Relaxed structures: BaSrCuO3

In BaSrCuO3, every Cu atom was replaced by Ni, Zn or Cd. Each began in the structure of BaSrCuO3, and the atoms and the lattice relaxed within its symmetry.

BaSrCdO3 (Imm2), held on the lattice of BaSrCuO3, relaxed in PBEsol (VASP):
{"group": "Imm2", "cell": {"a": 3.661, "b": 4.028, "c": 12.745}, "sites": [["Ba", "2b", 0, 0.5, 0.6493], ["Cd", "2b", 0, 0.5, 0.003], ["O", "2a", 0, 0, 0.9887], ["O", "2b", 0, 0.5, 0.1724], ["O", "2b", 0, 0.5, 0.8349], ["Sr", "2b", 0, 0.5, 0.3516]]}
